AlPb3 (Pm-3m)

AlPb3 was built from Pb (Fm-3m) by replacing 25% of the Pb by Al in an ordered pattern.

How was it computed?
VASP relaxed the cell in PBEsol, with PBE PAW potentials (Al, Pb_d), a 450 eV cutoff, Gaussian smearing of 0.1 eV. A copy was also relaxed with the machine-learned potential PET-MAD-S 1.6.

Computing times, on virtual CPUs of a shared server
Method | k-points | One run
PBEsol (VASP) | 8×8×8 | 54 s on 1 CPU
LAK (VASP) | 8×8×8 | 1.7 min on 1 CPU
PET-MAD-S 1.6 | n/a | under 1 s on 1 CPU
One run is the wall time to compute the 4-atom cell from scratch, at fixed geometry with those k-points, plus any analysis of its bands, orbitals and charges, which differs between methods.

A machine-learned potential finds that this structure, once disturbed, distorts and gains at least 14 meV per atom. The plasma energy is the unscreened one, from the bands' slopes on the Fermi surface, which was sampled on a fine grid of its own, and not on the k-mesh. It is not the plasmon's energy, which is shifted by transitions between bands. Among metals that have been measured, Drude fits to optical data mostly come within 10% of such values for simple and noble metals. They are up to about 40% lower for transition metals and their compounds, and lower still for strongly correlated ones. Spin-orbit coupling can matter with Pb: in tests on metals with 5d elements, it lowered the plasma energy by 5% typically and 17% at most. The product ρλ of resistivity and mean free path follows from the Fermi surface alone, which was sampled on a fine grid of its own, and not on the k-mesh. It assumes one mean free path λ for all electrons, and gives neither ρ nor λ by itself. The smaller it is, the less resistivity a thin film's or wire's surfaces add. As a guide to real films it is rough: among metals that have been measured, fits to resistivity against thickness match it for some, and are larger for most, at times tenfold. Spin-orbit coupling can matter with Pb: in tests on W and Pt, it raised ρλ by 10 to 25%.

What does the calculation predict?
Property | PBEsol | PET-MAD-S 1.6
Formation energy (eV/atom) | 0.162 | 0.234
Volume per atom (Å³) | 27.58 | 28.75
Drude plasma energy (mean over directions), in eV | 8.60 | n/a
Resistivity times mean free path, ρλ (mean over directions), in 10⁻¹⁶ Ω m² | 8.41 | n/a

It has no band gap in PBEsol, and the states at the Fermi level are mainly Pb p. LAK in the program VASP disagrees on the volume per atom, giving 31.14 Å³.

What is known of its stability?
At 0 K, PBEsol finds no imaginary vibration at the zone centre, though LAK in the program VASP finds it unstable, with imaginary vibration at the zone centre (down to 36i cm⁻¹). In PBEsol it is unstable against its elements.

Where are the atoms?
The crystal is cubic (Pm-3m). Its primitive cell in fractional coordinates:
a, b, c = 4.796, 4.796, 4.796 Å; α, β, γ = 90°, 90°, 90°
Al 0 0 0
Pb 0 0.5 0.5
Pb 0.5 0 0.5
Pb 0.5 0.5 0